Relaxed structures: HfZr4CN4

Films of HfZr4CN4 with (010) faces were cut to different thicknesses. Each has the bulk's composition, and bare surfaces. Indices refer to the conventional cell of the ordered crystal (Imm2). The in-plane lattice was held at the bulk's, and all atoms relaxed.

HfZr4CN4 (Imm2), relaxed in r2SCAN:
{"group": "Imm2", "cell": {"a": 3.253, "b": 4.596, "c": 16.283}, "sites": [["C", "2a", 0, 0, 0.6], ["Hf", "2b", 0, 0.5, 0.4002], ["N", "2a", 0, 0, 0.2008], ["N", "2a", 0, 0, 0.3985], ["N", "2a", 0, 0, 0.8044], ["N", "2a", 0, 0, 0.9961], ["Zr", "2b", 0, 0.5, 0.0011], ["Zr", "2b", 0, 0.5, 0.1991], ["Zr", "2b", 0, 0.5, 0.6006], ["Zr", "2b", 0, 0.5, 0.7991]]}

The (010) surface of HfZr4CN4 (Imm2), 4.6 Å film, relaxed in r2SCAN:
20
Lattice="16.2825 0 0 0 3.2532 0 0 0 15.282" pbc="T T F"
C 14.652 1.627 6.355
Zr 13.038 0 6.534
Zr 16.222 0 6.462
N 4.905 1.627 6.455
N 11.267 1.627 6.529
Zr 3.354 0 6.565
Zr 6.483 0 6.63
Hf 9.751 0 6.633
N 1.689 1.627 6.583
N 8.192 1.627 6.614
Hf 1.609 1.627 8.649
N 0.051 0 8.668
N 9.831 0 8.699
Zr 4.897 1.627 8.748
Zr 11.495 1.627 8.717
Zr 14.624 1.627 8.652
N 3.126 0 8.753
N 13.046 0 8.827
Zr 8.081 1.627 8.82
C 6.511 0 8.927

The (010) surface of HfZr4CN4 (Imm2), 4.6 Å film, relaxed in PBEsol:
20
Lattice="16.1554 0 0 0 3.2304 0 0 0 15.282" pbc="T T F"
C 14.532 1.615 6.398
Zr 16.121 0 6.49
N 1.664 1.615 6.525
N 4.874 1.615 6.481
N 11.201 1.615 6.509
Zr 3.3 0 6.58
Zr 6.449 0 6.631
Zr 12.913 0 6.554
N 8.119 1.615 6.593
Hf 9.681 0 6.656
Hf 1.604 1.615 8.626
N 0.041 0 8.689
Zr 4.835 1.615 8.728
Zr 11.378 1.615 8.702
Zr 14.526 1.615 8.651
N 3.124 0 8.773
N 9.742 0 8.757
N 12.952 0 8.801
Zr 8.044 1.615 8.792
C 6.454 0 8.884

The (010) surface of HfZr4CN4 (Imm2), 6.8 Å film, relaxed in r2SCAN:
30
Lattice="16.2825 0 0 0 3.2532 0 0 0 17.564" pbc="T T F"
N 4.886 1.627 6.412
N 8.194 1.627 6.428
N 11.282 1.627 6.442
C 14.648 1.627 6.408
N 1.691 1.627 6.481
Zr 3.276 0 6.624
Zr 6.512 0 6.59
Hf 9.759 0 6.646
Zr 13.029 0 6.591
Zr 16.273 0 6.587
N 0.037 0 8.782
N 3.199 0 8.782
C 6.504 0 8.782
N 9.788 0 8.782
N 13.042 0 8.782
Hf 1.615 1.627 8.782
Zr 4.903 1.627 8.782
Zr 8.109 1.627 8.782
Zr 11.425 1.627 8.782
Zr 14.654 1.627 8.782
Zr 3.276 0 10.94
Hf 9.759 0 10.917
Zr 6.512 0 10.974
Zr 13.029 0 10.973
Zr 16.273 0 10.977
N 1.691 1.627 11.083
N 8.194 1.627 11.136
N 11.282 1.627 11.122
N 4.886 1.627 11.152
C 14.648 1.627 11.156

The (010) surface of HfZr4CN4 (Imm2), 6.8 Å film, relaxed in PBEsol:
30
Lattice="16.1554 0 0 0 3.2304 0 0 0 17.564" pbc="T T F"
N 4.85 1.615 6.432
N 8.12 1.615 6.441
C 14.534 1.615 6.433
N 1.674 1.615 6.486
N 11.207 1.615 6.453
Zr 0.001 0 6.605
Zr 3.251 0 6.638
Zr 6.463 0 6.6
Zr 12.917 0 6.609
Hf 9.681 0 6.659
N 0.028 0 8.782
N 3.184 0 8.782
C 6.454 0 8.782
N 9.71 0 8.782
N 12.94 0 8.782
Hf 1.603 1.615 8.782
Zr 4.86 1.615 8.782
Zr 8.052 1.615 8.782
Zr 11.332 1.615 8.782
Zr 14.542 1.615 8.782
Zr 3.251 0 10.926
Hf 9.681 0 10.905
Zr 0.001 0 10.959
Zr 6.463 0 10.964
Zr 12.917 0 10.955
N 1.674 1.615 11.078
N 4.85 1.615 11.132
N 8.12 1.615 11.123
N 11.207 1.615 11.111
C 14.534 1.615 11.131

The (010) surface of HfZr4CN4 (Imm2), 9.1 Å film, relaxed in r2SCAN:
40
Lattice="16.2825 0 0 0 3.2532 0 0 0 19.846" pbc="T T F"
C 14.645 1.627 6.397
Zr 13.03 0 6.549
Zr 16.276 0 6.536
N 1.69 1.627 6.494
N 4.887 1.627 6.463
N 8.195 1.627 6.498
N 11.284 1.627 6.495
Zr 3.284 0 6.604
Zr 6.513 0 6.61
Hf 9.749 0 6.66
N 0.046 0 8.65
N 3.201 0 8.683
C 6.507 0 8.741
N 9.782 0 8.729
N 13.032 0 8.657
Hf 1.624 1.627 8.815
Zr 14.656 1.627 8.786
Zr 4.893 1.627 8.859
Zr 8.121 1.627 8.878
Zr 11.412 1.627 8.858
Zr 3.271 0 10.988
Hf 9.765 0 11.031
Zr 13.034 0 10.987
Zr 16.262 0 10.968
Zr 6.515 0 11.06
N 1.64 1.627 11.117
C 14.649 1.627 11.105
N 4.89 1.627 11.189
N 8.187 1.627 11.196
N 11.342 1.627 11.163
Hf 1.608 1.627 13.185
Zr 11.425 1.627 13.242
Zr 14.654 1.627 13.236
N 0.054 0 13.348
Zr 4.889 1.627 13.297
Zr 8.135 1.627 13.31
N 3.143 0 13.351
C 6.503 0 13.449
N 9.832 0 13.352
N 13.028 0 13.383

The (010) surface of HfZr4CN4 (Imm2), 9.1 Å film, relaxed in PBEsol:
40
Lattice="16.1554 0 0 0 3.2304 0 0 0 19.846" pbc="T T F"
C 14.531 1.615 6.427
N 1.671 1.615 6.51
N 4.852 1.615 6.485
N 8.121 1.615 6.513
N 11.209 1.615 6.507
Zr 0.002 0 6.566
Zr 3.259 0 6.632
Zr 6.464 0 6.628
Zr 12.917 0 6.58
Hf 9.671 0 6.683
N 0.036 0 8.678
N 3.185 0 8.716
N 12.929 0 8.687
C 6.458 0 8.761
N 9.705 0 8.754
Hf 1.611 1.615 8.816
Zr 14.542 1.615 8.786
Zr 4.85 1.615 8.857
Zr 8.063 1.615 8.875
Zr 11.322 1.615 8.852
Zr 3.244 0 10.994
Hf 9.688 0 11.03
Zr 12.928 0 10.989
Zr 16.141 0 10.971
Zr 6.465 0 11.06
N 1.627 1.615 11.092
N 11.263 1.615 11.13
C 14.536 1.615 11.085
N 4.851 1.615 11.159
N 8.114 1.615 11.168
Hf 1.594 1.615 13.163
Zr 11.337 1.615 13.214
Zr 14.542 1.615 13.218
N 0.043 0 13.333
N 3.131 0 13.339
N 9.749 0 13.336
Zr 4.84 1.615 13.266
Zr 8.079 1.615 13.28
C 6.453 0 13.419
N 12.93 0 13.361
